Relaxed structures: Ba3CaRu2O9

In Ba3CaRu2O9, every O atom was replaced by S or Se. Each began in the structure of Ba3CaRu2O9, and the atoms and the lattice relaxed within its symmetry.

Ba3CaRu2O9 (P-3m1), relaxed in r2SCAN (VASP):
{"group": "P-3m1", "cell": {"a": 5.794, "c": 7.13}, "sites": [["Ba", "1a", 0, 0, 0], ["Ba", "2d", "1/3", "2/3", 0.3378], ["Ca", "1b", 0, 0, 0.5], ["O", "3e", 0, 0.5, 0], ["O", "6i", 0.1797, 0.3594, 0.6883], ["Ru", "2d", "1/3", "2/3", 0.8467]]}

Ba3CaRu2O9 (P-3m1), relaxed in OFR2 (VASP):
{"group": "P-3m1", "cell": {"a": 5.761, "c": 7.083}, "sites": [["Ba", "1a", 0, 0, 0], ["Ba", "2d", "1/3", "2/3", 0.3383], ["Ca", "1b", 0, 0, 0.5], ["O", "3e", 0, 0.5, 0], ["O", "6i", 0.1791, 0.3582, 0.6873], ["Ru", "2d", "1/3", "2/3", 0.8468]]}

Ba3CaRu2O9 (P-3m1), relaxed in LDA (SIESTA):
{"group": "P-3m1", "cell": {"a": 5.71, "c": 7.016}, "sites": [["Ba", "1a", 0, 0, 0], ["Ba", "2d", "1/3", "2/3", 0.3396], ["Ca", "1b", 0, 0, 0.5], ["O", "3e", 0, 0.5, 0], ["O", "6i", 0.1787, 0.3573, 0.6866], ["Ru", "2d", "1/3", "2/3", 0.847]]}

Ba3CaRu2S9 (P-3m1), unstable to distortion according to a learned potential, relaxed in PBEsol (VASP):
{"group": "P-3m1", "cell": {"a": 6.883, "c": 8.221}, "sites": [["Ba", "1a", 0, 0, 0], ["Ba", "2d", "1/3", "2/3", 0.3532], ["Ca", "1b", 0, 0, 0.5], ["Ru", "2d", "1/3", "2/3", 0.875], ["S", "3e", 0, 0.5, 0], ["S", "6i", 0.1809, 0.3619, 0.6876]]}

Ba3CaRu2S9 (P-3m1), unstable to distortion according to a learned potential, relaxed in OFR2 (VASP):
{"group": "P-3m1", "cell": {"a": 6.906, "c": 8.275}, "sites": [["Ba", "1a", 0, 0, 0], ["Ba", "2d", "1/3", "2/3", 0.3544], ["Ca", "1b", 0, 0, 0.5], ["Ru", "2d", "1/3", "2/3", 0.8737], ["S", "3e", 0, 0.5, 0], ["S", "6i", 0.1803, 0.3605, 0.6875]]}

Ba3CaRu2S9 (P-3m1), unstable to distortion according to a learned potential, relaxed in LDA (SIESTA):
{"group": "P-3m1", "cell": {"a": 6.844, "c": 8.201}, "sites": [["Ba", "1a", 0, 0, 0], ["Ba", "2d", "1/3", "2/3", 0.3491], ["Ca", "1b", 0, 0, 0.5], ["Ru", "2d", "1/3", "2/3", 0.8719], ["S", "3e", 0, 0.5, 0], ["S", "6i", 0.1802, 0.3604, 0.6851]]}

Ba3CaRu2Se9 (P-3m1), unstable to distortion according to a learned potential, relaxed in PBEsol (VASP):
{"group": "P-3m1", "cell": {"a": 7.28, "c": 8.483}, "sites": [["Ba", "1a", 0, 0, 0], ["Ba", "2d", "1/3", "2/3", 0.3506], ["Ca", "1b", 0, 0, 0.5], ["Ru", "2d", "1/3", "2/3", 0.8739], ["Se", "3e", 0, 0.5, 0], ["Se", "6i", 0.1812, 0.3624, 0.6846]]}

Ba3CaRu2Se9 (P-3m1), unstable to distortion according to a learned potential, relaxed in OFR2 (VASP):
{"group": "P-3m1", "cell": {"a": 7.284, "c": 8.54}, "sites": [["Ba", "1a", 0, 0, 0], ["Ba", "2d", "1/3", "2/3", 0.3528], ["Ca", "1b", 0, 0, 0.5], ["Ru", "2d", "1/3", "2/3", 0.8732], ["Se", "3e", 0, 0.5, 0], ["Se", "6i", 0.1804, 0.3609, 0.6848]]}

Ba3CaRu2Se9 (P-3m1), unstable to distortion according to a learned potential, relaxed in LDA (SIESTA):
{"group": "P-3m1", "cell": {"a": 7.224, "c": 8.561}, "sites": [["Ba", "1a", 0, 0, 0], ["Ba", "2d", "1/3", "2/3", 0.3462], ["Ca", "1b", 0, 0, 0.5], ["Ru", "2d", "1/3", "2/3", 0.8667], ["Se", "3e", 0, 0.5, 0], ["Se", "6i", 0.1796, 0.3591, 0.681]]}
